Relaxed structures: Ga4TeSSe2

In Ga4TeSSe2, one S atom in 4 was replaced by Br, Sb or I. All runs used one cell of 32 atoms, in which the atoms and the lattice relaxed.

Br substituting for S in Ga4TeSSe2 (P3m1), 1 in 4, spin-polarized, relaxed in PBE+D3(BJ):
{"group": "P3m1", "cell": {"a": 7.711, "c": 15.817}, "sites": [["Br", "1a", 0, 0, 0.6527], ["Ga", "1b", "1/3", "2/3", 0.0728], ["Ga", "1b", "1/3", "2/3", 0.9179], ["Ga", "1c", "2/3", "1/3", 0.4349], ["Ga", "1c", "2/3", "1/3", 0.5902], ["Ga", "3d", 0.1689, 0.3378, 0.4315], ["Ga", "3d", 0.1849, 0.3698, 0.5859], ["Ga", "3d", 0.3337, 0.1669, 0.0726], ["Ga", "3d", 0.3337, 0.1669, 0.9178], ["S", "3d", 0.5008, 0.0016, 0.6543], ["Se", "1c", "2/3", "1/3", 0.1449], ["Se", "1c", "2/3", "1/3", 0.8457], ["Se", "3d", 0.1666, 0.3331, 0.1448], ["Se", "3d", 0.1668, 0.3336, 0.8464], ["Te", "1a", 0, 0, 0.3482], ["Te", "3d", 0.5019, 0.0039, 0.3443]]}

Sb substituting for S in Ga4TeSSe2 (P3m1), 1 in 4, spin-polarized, relaxed in PBE+D3(BJ):
{"group": "P3m1", "cell": {"a": 7.722, "c": 15.67}, "sites": [["Ga", "1b", "1/3", "2/3", 0.0751], ["Ga", "1b", "1/3", "2/3", 0.9189], ["Ga", "1c", "2/3", "1/3", 0.4296], ["Ga", "1c", "2/3", "1/3", 0.586], ["Ga", "3d", 0.1675, 0.3351, 0.5894], ["Ga", "3d", 0.1682, 0.3363, 0.4328], ["Ga", "3d", 0.3339, 0.1669, 0.0734], ["Ga", "3d", 0.3348, 0.1674, 0.9168], ["S", "3d", 0.0008, 0.5004, 0.6455], ["Sb", "1a", 0, 0, 0.6739], ["Se", "1c", "2/3", "1/3", 0.1462], ["Se", "1c", "2/3", "1/3", 0.8435], ["Se", "3d", 0.1661, 0.3322, 0.1461], ["Se", "3d", 0.1673, 0.3346, 0.8461], ["Te", "1a", 0, 0, 0.3471], ["Te", "3d", 0.0009, 0.5005, 0.3431]]}

I substituting for S in Ga4TeSSe2 (P3m1), 1 in 4, spin-polarized, relaxed in PBE+D3(BJ):
{"group": "P3m1", "cell": {"a": 7.734, "c": 15.944}, "sites": [["Ga", "1b", "1/3", "2/3", 0.0746], ["Ga", "1b", "1/3", "2/3", 0.9211], ["Ga", "1c", "2/3", "1/3", 0.4332], ["Ga", "1c", "2/3", "1/3", 0.5876], ["Ga", "3d", 0.1697, 0.3394, 0.4295], ["Ga", "3d", 0.187, 0.374, 0.5823], ["Ga", "3d", 0.334, 0.167, 0.0734], ["Ga", "3d", 0.3344, 0.1672, 0.9196], ["I", "1a", 0, 0, 0.6621], ["S", "3d", 0.5004, 0.0008, 0.6509], ["Se", "1c", "2/3", "1/3", 0.145], ["Se", "1c", "2/3", "1/3", 0.8476], ["Se", "3d", 0.1661, 0.3323, 0.1448], ["Se", "3d", 0.1675, 0.335, 0.8498], ["Te", "1a", 0, 0, 0.3483], ["Te", "3d", 0.5022, 0.0044, 0.3431]]}
